Relaxed structures: AlMoN2

In AlMoN2, every Mo atom was replaced by Zr or W. Each began in the structure of AlMoN2, and the atoms and the lattice relaxed within its symmetry.

AlZrN2 (P-3m1), relaxed in PBEsol (VASP):
{"group": "P-3m1", "cell": {"a": 2.992, "c": 5.349}, "sites": [["Al", "1b", 0, 0, 0.5], ["N", "2d", "1/3", "2/3", 0.7176], ["Zr", "1a", 0, 0, 0]]}

AlZrN2 (P-3m1), held on the lattice of AlMoN2, relaxed in PBEsol (VASP):
{"group": "P-3m1", "cell": {"a": 2.825, "c": 5.272}, "sites": [["Al", "1b", 0, 0, 0.5], ["N", "2d", "1/3", "2/3", 0.714], ["Zr", "1a", 0, 0, 0]]}
